Relaxed structures: VAl3

In VAl3, one Al atom in 27 (site 2 of 2) was replaced by Zn, Sn or Hg. All runs used one cell of 36 atoms, in which the atoms and the lattice relaxed.

VAl3 (I4/mmm), relaxed in HISS:
{"group": "I4/mmm", "cell": {"a": 3.719, "c": 8.209}, "sites": [["Al", "2b", 0, 0, 0.5], ["Al", "4d", 0, 0.5, 0.25], ["V", "2a", 0, 0, 0]]}

Zn substituting for Al (site 2 of 2) in VAl3 (I4/mmm), 1 in 27, relaxed in r2SCAN:
{"group": "I-4m2", "cell": {"a": 11.206, "c": 8.263}, "sites": [["Al", "2b", 0, 0, 0.5], ["Al", "2d", 0, 0.5, 0.75], ["Al", "8g", 0.1667, 0.1667, 0], ["Al", "8h", 0.1644, 0.3356, 0.25], ["Al", "8h", 0.1673, 0.3327, 0.75], ["Al", "8i", 0, 0.1665, 0.25], ["Al", "8i", 0, 0.167, 0.749], ["Al", "8i", 0, 0.3354, 0.4979], ["V", "2a", 0, 0, 0], ["V", "8g", 0.1667, 0.1667, 0.5], ["V", "8i", 0, 0.3311, 0.9972], ["Zn", "2c", 0, 0.5, 0.25]]}

Zn substituting for Al (site 2 of 2) in VAl3 (I4/mmm), 1 in 27, relaxed in PBEsol:
{"group": "I-4m2", "cell": {"a": 11.187, "c": 8.266}, "sites": [["Al", "2b", 0, 0, 0.5], ["Al", "2d", 0, 0.5, 0.75], ["Al", "8g", 0.1667, 0.1667, 0], ["Al", "8h", 0.1643, 0.3357, 0.25], ["Al", "8h", 0.1673, 0.3327, 0.75], ["Al", "8i", 0, 0.1665, 0.2499], ["Al", "8i", 0, 0.1671, 0.749], ["Al", "8i", 0, 0.3355, 0.4977], ["V", "2a", 0, 0, 0], ["V", "8g", 0.1667, 0.1667, 0.5], ["V", "8i", 0, 0.3311, 0.9973], ["Zn", "2c", 0, 0.5, 0.25]]}

Zn substituting for Al (site 2 of 2) in VAl3 (I4/mmm), 1 in 27, relaxed in r2SCAN+SOC:
{"group": "I-4m2", "cell": {"a": 11.206, "c": 8.263}, "sites": [["Al", "2a", 0, 0, 0], ["Al", "2c", 0, 0.5, 0.25], ["Al", "8g", 0.1667, 0.1667, 0.5], ["Al", "8h", 0.1644, 0.3356, 0.75], ["Al", "8h", 0.1673, 0.3327, 0.25], ["Al", "8i", 0, 0.1665, 0.75], ["Al", "8i", 0, 0.167, 0.249], ["Al", "8i", 0, 0.3354, 0.9979], ["V", "2b", 0, 0, 0.5], ["V", "8g", 0.1667, 0.1667, 0], ["V", "8i", 0, 0.3311, 0.4972], ["Zn", "2d", 0, 0.5, 0.75]]}

Zn substituting for Al (site 2 of 2) in VAl3 (I4/mmm), 1 in 27, relaxed in HSE06:
{"group": "I-4m2", "cell": {"a": 11.176, "c": 8.278}, "sites": [["Al", "2a", 0, 0, 0], ["Al", "2c", 0, 0.5, 0.25], ["Al", "8g", 0.1667, 0.1667, 0.5], ["Al", "8h", 0.1648, 0.3352, 0.75], ["Al", "8h", 0.1671, 0.3329, 0.25], ["Al", "8i", 0, 0.1666, 0.75], ["Al", "8i", 0, 0.167, 0.2489], ["Al", "8i", 0, 0.3354, 0.9978], ["V", "2b", 0, 0, 0.5], ["V", "8g", 0.1667, 0.1667, 0], ["V", "8i", 0, 0.3311, 0.4968], ["Zn", "2d", 0, 0.5, 0.75]]}

Zn substituting for Al (site 2 of 2) in VAl3 (I4/mmm), 1 in 27, relaxed in HISS:
{"group": "I-4m2", "cell": {"a": 11.123, "c": 8.249}, "sites": [["Al", "2a", 0, 0, 0], ["Al", "2c", 0, 0.5, 0.25], ["Al", "8g", 0.1667, 0.1667, 0.5], ["Al", "8h", 0.1647, 0.3353, 0.75], ["Al", "8h", 0.1671, 0.3329, 0.25], ["Al", "8i", 0, 0.1666, 0.7502], ["Al", "8i", 0, 0.167, 0.2486], ["Al", "8i", 0, 0.3355, 0.9978], ["V", "2b", 0, 0, 0.5], ["V", "8g", 0.1667, 0.1667, 0], ["V", "8i", 0, 0.3311, 0.4968], ["Zn", "2d", 0, 0.5, 0.75]]}

Sn substituting for Al (site 2 of 2) in VAl3 (I4/mmm), 1 in 27, relaxed in r2SCAN:
{"group": "I-4m2", "cell": {"a": 11.295, "c": 8.264}, "sites": [["Al", "2a", 0, 0, 0], ["Al", "2c", 0, 0.5, 0.25], ["Al", "8g", 0.1663, 0.1663, 0.5], ["Al", "8h", 0.1658, 0.3342, 0.25], ["Al", "8h", 0.1712, 0.3288, 0.75], ["Al", "8i", 0, 0.1653, 0.2513], ["Al", "8i", 0, 0.1672, 0.7502], ["Al", "8i", 0, 0.3295, 0.0077], ["Sn", "2d", 0, 0.5, 0.75], ["V", "2b", 0, 0, 0.5], ["V", "8g", 0.1669, 0.1669, 0], ["V", "8i", 0, 0.3326, 0.4981]]}

Sn substituting for Al (site 2 of 2) in VAl3 (I4/mmm), 1 in 27, relaxed in PBEsol:
{"group": "I-4m2", "cell": {"a": 11.274, "c": 8.27}, "sites": [["Al", "2a", 0, 0, 0], ["Al", "2c", 0, 0.5, 0.25], ["Al", "8g", 0.1663, 0.1663, 0.5], ["Al", "8h", 0.1657, 0.3343, 0.25], ["Al", "8h", 0.1712, 0.3288, 0.75], ["Al", "8i", 0, 0.1654, 0.2513], ["Al", "8i", 0, 0.1672, 0.7503], ["Al", "8i", 0, 0.3295, 0.0072], ["Sn", "2d", 0, 0.5, 0.75], ["V", "2b", 0, 0, 0.5], ["V", "8g", 0.1669, 0.1669, 0], ["V", "8i", 0, 0.3327, 0.4982]]}

Sn substituting for Al (site 2 of 2) in VAl3 (I4/mmm), 1 in 27, relaxed in r2SCAN+SOC:
{"group": "I-4m2", "cell": {"a": 11.295, "c": 8.264}, "sites": [["Al", "2b", 0, 0, 0.5], ["Al", "2d", 0, 0.5, 0.75], ["Al", "8g", 0.1663, 0.1663, 0], ["Al", "8h", 0.1658, 0.3342, 0.75], ["Al", "8h", 0.1711, 0.3289, 0.25], ["Al", "8i", 0, 0.1653, 0.7513], ["Al", "8i", 0, 0.1672, 0.2502], ["Al", "8i", 0, 0.3295, 0.5077], ["Sn", "2c", 0, 0.5, 0.25], ["V", "2a", 0, 0, 0], ["V", "8g", 0.1669, 0.1669, 0.5], ["V", "8i", 0, 0.3326, 0.9981]]}

Sn substituting for Al (site 2 of 2) in VAl3 (I4/mmm), 1 in 27, relaxed in HSE06:
{"group": "I-4m2", "cell": {"a": 11.268, "c": 8.264}, "sites": [["Al", "2a", 0, 0, 0], ["Al", "2c", 0, 0.5, 0.25], ["Al", "8g", 0.1663, 0.1663, 0.5], ["Al", "8h", 0.1656, 0.3344, 0.25], ["Al", "8h", 0.1712, 0.3288, 0.75], ["Al", "8i", 0, 0.1653, 0.2513], ["Al", "8i", 0, 0.1672, 0.7502], ["Al", "8i", 0, 0.3294, 0.0073], ["Sn", "2d", 0, 0.5, 0.75], ["V", "2b", 0, 0, 0.5], ["V", "8g", 0.1669, 0.1669, 0], ["V", "8i", 0, 0.3327, 0.4981]]}

Sn substituting for Al (site 2 of 2) in VAl3 (I4/mmm), 1 in 27, relaxed in HISS:
{"group": "I-4m2", "cell": {"a": 11.223, "c": 8.224}, "sites": [["Al", "2a", 0, 0, 0], ["Al", "2c", 0, 0.5, 0.25], ["Al", "8g", 0.1663, 0.1663, 0.5], ["Al", "8h", 0.1656, 0.3344, 0.25], ["Al", "8h", 0.1711, 0.3289, 0.75], ["Al", "8i", 0, 0.1653, 0.2513], ["Al", "8i", 0, 0.1672, 0.7501], ["Al", "8i", 0, 0.3293, 0.0072], ["Sn", "2d", 0, 0.5, 0.75], ["V", "2b", 0, 0, 0.5], ["V", "8g", 0.1668, 0.1668, 0], ["V", "8i", 0, 0.3327, 0.4981]]}

Hg substituting for Al (site 2 of 2) in VAl3 (I4/mmm), 1 in 27, relaxed in r2SCAN:
{"group": "I-4m2", "cell": {"a": 11.256, "c": 8.299}, "sites": [["Al", "2a", 0, 0, 0], ["Al", "2c", 0, 0.5, 0.25], ["Al", "8g", 0.1665, 0.1665, 0.5], ["Al", "8h", 0.1664, 0.3336, 0.25], ["Al", "8h", 0.1683, 0.3317, 0.75], ["Al", "8i", 0, 0.1663, 0.2494], ["Al", "8i", 0, 0.1667, 0.75], ["Al", "8i", 0, 0.3333, 0.0018], ["Hg", "2d", 0, 0.5, 0.75], ["V", "2b", 0, 0, 0.5], ["V", "8g", 0.1667, 0.1667, 0], ["V", "8i", 0, 0.3288, 0.4937]]}

Hg substituting for Al (site 2 of 2) in VAl3 (I4/mmm), 1 in 27, relaxed in PBEsol:
{"group": "I-4m2", "cell": {"a": 11.236, "c": 8.301}, "sites": [["Al", "2a", 0, 0, 0], ["Al", "2c", 0, 0.5, 0.25], ["Al", "8g", 0.1665, 0.1665, 0.5], ["Al", "8h", 0.1663, 0.3337, 0.25], ["Al", "8h", 0.1682, 0.3318, 0.75], ["Al", "8i", 0, 0.1664, 0.2494], ["Al", "8i", 0, 0.1667, 0.75], ["Al", "8i", 0, 0.3334, 0.0013], ["Hg", "2d", 0, 0.5, 0.75], ["V", "2b", 0, 0, 0.5], ["V", "8g", 0.1667, 0.1667, 0], ["V", "8i", 0, 0.3287, 0.4939]]}

Hg substituting for Al (site 2 of 2) in VAl3 (I4/mmm), 1 in 27, relaxed in r2SCAN+SOC:
{"group": "I-4m2", "cell": {"a": 11.254, "c": 8.297}, "sites": [["Al", "2b", 0, 0, 0.5], ["Al", "2d", 0, 0.5, 0.75], ["Al", "8g", 0.1665, 0.1665, 0], ["Al", "8h", 0.1664, 0.3336, 0.75], ["Al", "8h", 0.1681, 0.3319, 0.25], ["Al", "8i", 0, 0.1663, 0.7493], ["Al", "8i", 0, 0.1666, 0.25], ["Al", "8i", 0, 0.3334, 0.5016], ["Hg", "2c", 0, 0.5, 0.25], ["V", "2a", 0, 0, 0], ["V", "8g", 0.1667, 0.1667, 0.5], ["V", "8i", 0, 0.3289, 0.9938]]}

Hg substituting for Al (site 2 of 2) in VAl3 (I4/mmm), 1 in 27, relaxed in HSE06:
{"group": "I-4m2", "cell": {"a": 11.221, "c": 8.315}, "sites": [["Al", "2b", 0, 0, 0.5], ["Al", "2d", 0, 0.5, 0.75], ["Al", "8g", 0.1665, 0.1665, 0], ["Al", "8h", 0.1662, 0.3338, 0.75], ["Al", "8h", 0.1684, 0.3316, 0.25], ["Al", "8i", 0, 0.1663, 0.7491], ["Al", "8i", 0, 0.1667, 0.25], ["Al", "8i", 0, 0.3334, 0.501], ["Hg", "2c", 0, 0.5, 0.25], ["V", "2a", 0, 0, 0], ["V", "8g", 0.1667, 0.1667, 0.5], ["V", "8i", 0, 0.3289, 0.9931]]}

Hg substituting for Al (site 2 of 2) in VAl3 (I4/mmm), 1 in 27, relaxed in HISS:
{"group": "I-4m2", "cell": {"a": 11.169, "c": 8.286}, "sites": [["Al", "2a", 0, 0, 0], ["Al", "2c", 0, 0.5, 0.25], ["Al", "8g", 0.1664, 0.1664, 0.5], ["Al", "8h", 0.1661, 0.3339, 0.25], ["Al", "8h", 0.1684, 0.3316, 0.75], ["Al", "8i", 0, 0.1662, 0.2487], ["Al", "8i", 0, 0.1667, 0.7502], ["Al", "8i", 0, 0.3335, 0.0009], ["Hg", "2d", 0, 0.5, 0.75], ["V", "2b", 0, 0, 0.5], ["V", "8g", 0.1667, 0.1667, 0], ["V", "8i", 0, 0.329, 0.493]]}
